Relaxed structures: ZrTiMo2N2

In ZrTiMo2N2, every Mo atom was replaced by V or Nb. Each began in the structure of ZrTiMo2N2, and the atoms and the lattice relaxed within its symmetry.

ZrTiMo2N2 (Pm), relaxed in PBEsol:
{"group": "Pm", "cell": {"a": 4.796, "b": 3.01, "c": 5.253, "beta": 91.94}, "sites": [["Mo", "1a", 0.7522, 0, 0.6644], ["Mo", "1b", 0.2525, 0.5, 0.8296], ["N", "1a", 0.0167, 0, 0.9955], ["N", "1b", 0.4849, 0.5, 0.5038], ["Ti", "1a", 0.2476, 0, 0.3446], ["Zr", "1b", 0.7461, 0.5, 0.162]]}

ZrTiV2N2 (Pm), relaxed in PBEsol:
{"group": "Pm", "cell": {"a": 4.731, "b": 2.941, "c": 5.132, "beta": 92.57}, "sites": [["N", "1a", 0.0195, 0, 0.9773], ["N", "1b", 0.4931, 0.5, 0.5205], ["Ti", "1a", 0.2515, 0, 0.3447], ["V", "1a", 0.7432, 0, 0.6636], ["V", "1b", 0.2434, 0.5, 0.831], ["Zr", "1b", 0.7493, 0.5, 0.1628]]}

ZrTiNb2N2 (Pm), relaxed in PBEsol:
{"group": "Pm", "cell": {"a": 4.921, "b": 3.039, "c": 5.39, "beta": 92.16}, "sites": [["N", "1a", 0.0139, 0, 0.0007], ["N", "1b", 0.4855, 0.5, 0.4985], ["Nb", "1a", 0.7489, 0, 0.6618], ["Nb", "1b", 0.2511, 0.5, 0.8336], ["Ti", "1a", 0.2514, 0, 0.3423], ["Zr", "1b", 0.7492, 0.5, 0.163]]}

ZrTiNb2N2 (Pm), held on the lattice of ZrTiMo2N2, relaxed in r2SCAN:
{"group": "Pm", "cell": {"a": 4.833, "b": 3.026, "c": 5.293, "beta": 91.87}, "sites": [["N", "1a", 0.0145, 0, 0.0027], ["N", "1b", 0.4844, 0.5, 0.4974], ["Nb", "1a", 0.754, 0, 0.6607], ["Nb", "1b", 0.2552, 0.5, 0.8342], ["Ti", "1a", 0.2466, 0, 0.3424], ["Zr", "1b", 0.7453, 0.5, 0.1626]]}

ZrTiNb2N2 (Pm), held on the lattice of ZrTiMo2N2, relaxed in PBEsol:
{"group": "Pm", "cell": {"a": 4.797, "b": 3.01, "c": 5.252, "beta": 91.94}, "sites": [["N", "1a", 0.0149, 0, 0.0021], ["N", "1b", 0.4851, 0.5, 0.4974], ["Nb", "1a", 0.7529, 0, 0.661], ["Nb", "1b", 0.2545, 0.5, 0.834], ["Ti", "1a", 0.2465, 0, 0.3425], ["Zr", "1b", 0.746, 0.5, 0.163]]}
